Orthorhombic Cr3VCN from first principles

Cr3VCN was derived from Ti3VCN (Imm2; itself made from Ti2N by substitution) by replacing Ti by Cr.

How was it computed?
r2SCAN: meta-GGA DFT, gave the structure
HSE06: hybrid DFT, relaxed for itself
PBEsol: plane-wave DFT, relaxed for itself
MACE-MPA-0: machine-learned potential, relaxed for itself

Computing times, on virtual CPUs of a shared AMD EPYC server
Method | k-points | One run
r2SCAN | 12×12×12 | 2.3 min on 1 CPU
PBEsol | 12×12×12 | 75 s on 1 CPU
r2SCAN (second run) | 12×12×12 | 82 s on 1 CPU
HSE06 | 10×10×10 | 81 s on 6 CPUs
MACE-MPA-0 | n/a | under 1 s on 1 CPU
PBEsol+DMFT (w2dynamics) | 10×10×10 | not given
One run is the wall time to compute the 6-atom cell from scratch, at fixed geometry with those k-points, plus any analysis of its bands, orbitals and charges, which differs between methods. DMFT's k-points and times are for primitive cells, which can have fewer atoms, and one run covers its bands and all the iterations of its loop.

The properties listed below are for a state with no moment on Cr. The formation energy's elemental references include diamond-cubic C. HSE06 tends to make a metal's bands too wide and its moments too large, so a GGA is often nearer to measurement. The density of states is a broadened average over interpolated bands, and can be 20% or more from the value at the Fermi level itself.

Where are the atoms?
The crystal is orthorhombic (Imm2). Its primitive cell in POSCAR format:
Cr3VCN
1.0
-1.9569 1.9912 3.7939
1.9569 -1.9912 3.7939
1.9569 1.9912 -3.7939
C N Cr V
1 1 3 1
Direct
0.2528 0.7528 0.5
0.9998 0.9998 0
0.5045 0.0045 0.5
0.2463 0.2463 0
0.0001 0.5001 0.5
0.7465 0.7465 0

What is known of its stability?
At 0 K, r2SCAN finds no imaginary vibration at the zone centre.

What does the calculation predict?
Property | r2SCAN | HSE06 | PBEsol | MACE-MPA-0
Formation energy (eV/atom) | −0.180 | 0.284 | −0.366 | −0.266
Volume per atom (Å³) | 9.86 | 9.43 | 9.74 | 10.07
Bulk modulus (GPa) | n/a | n/a | 226 | 191
Density of states at E_F (states/eV per atom) | 0.76 | 0.40 | 0.81 | n/a
Shear modulus (GPa) | n/a | n/a | 137 | 82
Debye temperature from elasticity (K) | n/a | n/a | 704 | 551
Highest phonon at Γ (cm⁻¹) | 752 | n/a | 773 | 636

It has no band gap in r2SCAN, and the states at the Fermi level are mainly Cr d. It has none in HSE06 either. Dynamical mean-field theory (PBEsol+DMFT in w2dynamics; U = 5.7 eV and J = 0.7 eV on Cr d; U = 5.8 eV and J = 0.64 eV on V d; a static U of 6 eV on N p) describes the paramagnet at 600 K. Such results depend on U and J, and some true Mott insulators stay metals. The paramagnet is a Fermi liquid. It has a mass enhancement of 1.4 and no large unscreened d moment.